Trigonal SnC3Si12 from first principles

SnC3Si12 was built from GeSi3 (P3m1; itself made from Si by substitution) by replacing Ge by Sn, then replacing 75% of the Sn by C in an ordered pattern.

PBEsol: plane-wave DFT (GPAW), gave the structure
MACE-MPA-0: machine-learned potential, relaxed for itself

Computing times, on virtual CPUs of a shared server
Method | k-points | One run
PBEsol (GPAW) | 5×5×5 | 2.6 min on 4 CPUs
MACE-MPA-0 | n/a | under 1 s on 1 CPU
One run is the wall time to compute the 16-atom cell from scratch, at fixed geometry with those k-points, plus any analysis of its bands, orbitals and charges, which differs between methods.

The density of states is a broadened average over interpolated bands, and can be 20% or more from the value at the Fermi level itself. The formation energy's elemental references include diamond-cubic C.

The crystal is trigonal (P3m1). Its primitive cell in POSCAR format:
SnC3Si12
1.0
0 0 -5.9767
3.5945 -6.2258 0
-7.189 0 0
Si C Sn
12 3 1
Direct
0.9295 0.8582 0.6791
0.9519 0.8333 0.1667
0.9295 0.3209 0.6791
0.9295 0.3209 0.1418
0.5393 0.8878 0.6939
0.5396 0.8333 0.1667
0.5393 0.3061 0.6939
0.5393 0.3061 0.1122
0.1187 0.0001 0.9999
0.1187 0.0001 0.5003
0.1187 0.4997 0.9999
0.0031 0.5 0.5
0.4395 0.0071 0.9929
0.4395 0.0071 0.5142
0.4395 0.4858 0.9929
0.4244 0.5 0.5

At 0 K, MACE-MPA-0 finds no imaginary vibration in a supercell of 32 atoms. In PBEsol it is unstable against its elements.

Property | Method and value
Formation energy (eV/atom) | PBEsol gives 0.287, MACE-MPA-0 gives 0.274
Volume per atom (Å³) | PBEsol gives 16.72, MACE-MPA-0 gives 17.13
Bulk modulus (GPa) | MACE-MPA-0 gives 85
Density of states within 0.4 eV of E_F (states/eV per atom) | PBEsol gives 0.14

It has no band gap in PBEsol.